Relaxed structures: LaNiZn

In LaNiZn, one Ni atom in 9 (6-fold site) was replaced by Fe or Cu. All runs used one cell of 27 atoms, in which the atoms and the lattice relaxed.

LaNiZn (P31m), relaxed in PBEsol (VASP):
{"group": "P31m", "cell": {"a": 7.125, "c": 3.888}, "sites": [["La", "3c", 0, 0.5826, 0.0001], ["Ni", "1a", 0, 0, 0.9997], ["Ni", "2b", "1/3", "2/3", 0.5], ["Zn", "3c", 0, 0.2282, 0.5]]}

LaNiZn (P31m), relaxed in SCAN (VASP):
{"group": "P31m", "cell": {"a": 7.219, "c": 3.878}, "sites": [["La", "3c", 0, 0.5816, 0.0001], ["Ni", "1a", 0, 0, 0.9999], ["Ni", "2b", "1/3", "2/3", 0.4998], ["Zn", "3c", 0, 0.2243, 0.5]]}

Fe substituting for Ni (6-fold site) in LaNiZn (P31m), 1 in 9, spin-polarized, relaxed in PBEsol (VASP):
{"group": "R3m", "cell": {"a": 12.35, "c": 11.676}, "sites": [["Fe", "3a", 0, 0, 0.0002], ["La", "9b", 0.054, 0.527, 0.6672], ["La", "9b", 0.0563, 0.5281, 0.9981], ["La", "9b", 0.0568, 0.5284, 0.3344], ["Ni", "3a", 0, 0, 0.33], ["Ni", "3a", 0, 0, 0.6701], ["Ni", "18c", 0.001, 0.3358, 0.1665], ["Zn", "9b", 0.1497, 0.0749, 0.5], ["Zn", "9b", 0.1541, 0.077, 0.1652], ["Zn", "9b", 0.1545, 0.0773, 0.8352]]}

Cu substituting for Ni (6-fold site) in LaNiZn (P31m), 1 in 9, relaxed in PBEsol (VASP):
{"group": "R3m", "cell": {"a": 12.377, "c": 11.662}, "sites": [["Cu", "3a", 0, 0, 0.9989], ["La", "9b", 0.0513, 0.5257, 0.667], ["La", "9b", 0.0551, 0.5275, 0.3336], ["La", "9b", 0.0557, 0.5278, 0.9995], ["Ni", "3a", 0, 0, 0.3331], ["Ni", "3a", 0, 0, 0.6677], ["Ni", "18c", 0.0003, 0.334, 0.5], ["Zn", "9b", 0.1512, 0.0756, 0.5008], ["Zn", "9b", 0.1534, 0.0767, 0.1675], ["Zn", "9b", 0.155, 0.0775, 0.8316]]}
